Relaxed structures: NaBaAgSnS4

In NaBaAgSnS4, a fraction x of the S atoms was replaced by Te. Every composition used one cell of 8 atoms with 4 of these sites, and the atoms and the lattice relaxed.

NaBaAgSnS4 (I-4), relaxed in rev-vdW-DF2 (CP2K):
{"group": "I-4", "cell": {"a": 7.147, "c": 8.099}, "sites": [["Ag", "2b", 0, 0, 0.5], ["Ba", "2d", 0, 0.5, 0.75], ["Na", "2a", 0, 0, 0], ["S", "8g", 0.1916, 0.7064, 0.4197], ["Sn", "2c", 0, 0.5, 0.25]]}

NaBaAgSnTeS3 (P1), relaxed in PBEsol (our DFT code):
8
Lattice="-3.4897 3.4172 4.1106 3.4908 -3.4573 4.1472 3.7703 3.74 -4.144" pbc="T T T"
Na 3.603 3.892 -3.468
S 5.126 1.66 -0.808
S 1.658 2.271 0.544
Sn 0.259 3.665 1.917
Ba 3.507 -0.012 2.066
Te -1.414 1.987 3.3
Ag 0.14 -0.09 4.095
S 2.207 1.447 4.68

NaBaAgSnTe2S2 (C2), unstable to distortion according to a learned potential, relaxed in PBEsol (our DFT code):
{"group": "C2", "cell": {"a": 9.905, "b": 8.349, "c": 7.327, "beta": 131.09}, "sites": [["Ag", "2a", 0, 0.5054, 0], ["Ba", "2b", 0, 0.7392, 0.5], ["Na", "2a", 0, 0.1196, 0], ["S", "4c", 0.2039, 0.0562, 0.5084], ["Sn", "2b", 0, 0.2197, 0.5], ["Te", "4c", 0.2108, 0.4018, 0.9144]]}

NaBaAgSnTe3S (P1), relaxed in PBEsol (our DFT code):
8
Lattice="-3.8493 4.2788 4.2992 3.9086 -4.0914 4.1804 3.4786 3.72 -4.1315" pbc="T T T"
S 5.165 1.334 -0.541
Ag 3.832 3.246 0.281
Te 1.344 2.438 0.817
Ba 3.618 -0.023 2.263
Sn -0.132 4.288 2.315
Te -1.516 2.528 3.893
Te 1.882 1.643 5.055
Na -0.01 0.271 7.549

NaBaAgSnTe4 (I-4), relaxed in PBEsol (our DFT code):
{"group": "I-4", "cell": {"a": 7.951, "c": 8.632}, "sites": [["Ag", "2b", 0, 0, 0.5], ["Ba", "2d", 0, 0.5, 0.75], ["Na", "2a", 0, 0, 0], ["Sn", "2c", 0, 0.5, 0.25], ["Te", "8g", 0.19, 0.7187, 0.4274]]}

NaBaAgSnTe4 (I-4), relaxed in rev-vdW-DF2 (CP2K):
{"group": "I-4", "cell": {"a": 8.083, "c": 8.749}, "sites": [["Ag", "2b", 0, 0, 0.5], ["Ba", "2d", 0, 0.5, 0.75], ["Na", "2a", 0, 0, 0], ["Sn", "2c", 0, 0.5, 0.25], ["Te", "8g", 0.1936, 0.7159, 0.4279]]}
